Relaxed structures: PbB2HfSe6

In PbB2HfSe6, a fraction x of the B atoms was replaced by Al. Every composition used one cell of 10 atoms with 2 of these sites, and the atoms and the lattice relaxed.

PbB2HfSe6 (R-3), relaxed in r2SCAN (our DFT code):
{"group": "R-3", "cell": {"a": 6.489, "c": 20.81}, "sites": [["B", "6c", 0, 0, 0.2376], ["Hf", "3b", 0, 0, 0.5], ["Pb", "3a", 0, 0, 0], ["Se", "18f", 0.0181, 0.3848, 0.9101]]}

PbB2HfSe6 (R-3), relaxed in LAK (VASP):
{"group": "R-3", "cell": {"a": 6.552, "c": 21.178}, "sites": [["B", "6c", 0, 0, 0.237], ["Hf", "3b", 0, 0, 0.5], ["Pb", "3a", 0, 0, 0], ["Se", "18f", 0.0184, 0.3874, 0.9098]]}

PbB2HfSe6 (R-3), relaxed in SCAN+rVV10 (VASP):
{"group": "R-3", "cell": {"a": 6.466, "c": 20.484}, "sites": [["B", "6c", 0, 0, 0.2378], ["Hf", "3b", 0, 0, 0.5], ["Pb", "3a", 0, 0, 0], ["Se", "18f", 0.0171, 0.3851, 0.9106]]}

PbB2HfSe6 (R-3), relaxed in HSE06 (VASP):
{"group": "R-3", "cell": {"a": 6.46, "c": 20.992}, "sites": [["B", "6c", 0, 0, 0.2367], ["Hf", "3b", 0, 0, 0.5], ["Pb", "3a", 0, 0, 0], ["Se", "18f", 0.0176, 0.6339, 0.9094]]}

PbAlBHfSe6 (R3), relaxed in PBEsol (our DFT code):
{"group": "R3", "cell": {"a": 6.489, "c": 20.644}, "sites": [["Al", "3a", 0, 0, 0.8223], ["B", "3a", 0, 0, 0.2254], ["Hf", "3a", 0, 0, 0.4869], ["Pb", "3a", 0, 0, 0.0183], ["Se", "9b", 0.0352, 0.6782, 0.8983], ["Se", "9b", 0.0545, 0.3431, 0.4174]]}

PbAlBHfSe6 (R3), relaxed in LDA (VASP):
{"group": "R3", "cell": {"a": 6.459, "c": 20.123}, "sites": [["Al", "3a", 0, 0, 0.1779], ["B", "3a", 0, 0, 0.7726], ["Hf", "3a", 0, 0, 0.513], ["Pb", "3a", 0, 0, 0.9836], ["Se", "9b", 0.0093, 0.3898, 0.9173], ["Se", "9b", 0.0106, 0.7013, 0.767]]}

PbAlBHfSe6 (R3), relaxed in LAK (VASP):
{"group": "R3", "cell": {"a": 6.603, "c": 21.437}, "sites": [["Al", "3a", 0, 0, 0.8191], ["B", "3a", 0, 0, 0.2241], ["Hf", "3a", 0, 0, 0.4877], ["Pb", "3a", 0, 0, 0.0206], ["Se", "9b", 0.0381, 0.6788, 0.8962], ["Se", "9b", 0.0532, 0.3411, 0.42]]}

PbAlBHfSe6 (R3), relaxed in SCAN+rVV10 (VASP):
{"group": "R3", "cell": {"a": 6.509, "c": 20.624}, "sites": [["Al", "3a", 0, 0, 0.8215], ["B", "3a", 0, 0, 0.2255], ["Hf", "3a", 0, 0, 0.4866], ["Pb", "3a", 0, 0, 0.0194], ["Se", "9b", 0.0355, 0.6772, 0.8982], ["Se", "9b", 0.0549, 0.3423, 0.4175]]}

PbAlBHfSe6 (R3), relaxed in HSE06 (VASP):
{"group": "R3", "cell": {"a": 6.496, "c": 21.592}, "sites": [["Al", "3a", 0, 0, 0.1787], ["B", "3a", 0, 0, 0.7782], ["Hf", "3a", 0, 0, 0.5127], ["Pb", "3a", 0, 0, 0.9777], ["Se", "9b", 0.009, 0.3835, 0.9125], ["Se", "9b", 0.0131, 0.703, 0.7717]]}

PbAl2HfSe6 (R-3), relaxed in PBEsol (our DFT code):
{"group": "R-3", "cell": {"a": 6.452, "c": 21.695}, "sites": [["Al", "6c", 0, 0, 0.1687], ["Hf", "3b", 0, 0, 0.5], ["Pb", "3a", 0, 0, 0], ["Se", "18f", 0.0008, 0.6573, 0.5674]]}

PbAl2HfSe6 (R-3), relaxed in LAK (VASP):
{"group": "R-3", "cell": {"a": 6.561, "c": 22.148}, "sites": [["Al", "6c", 0, 0, 0.1697], ["Hf", "3b", 0, 0, 0.5], ["Pb", "3a", 0, 0, 0], ["Se", "18f", 0.0015, 0.345, 0.5655]]}

PbAl2HfSe6 (R-3), relaxed in HSE06 (VASP):
{"group": "R-3", "cell": {"a": 6.479, "c": 21.945}, "sites": [["Al", "6c", 0, 0, 0.1692], ["Hf", "3b", 0, 0, 0.5], ["Pb", "3a", 0, 0, 0], ["Se", "18f", 0.0022, 0.6573, 0.5661]]}
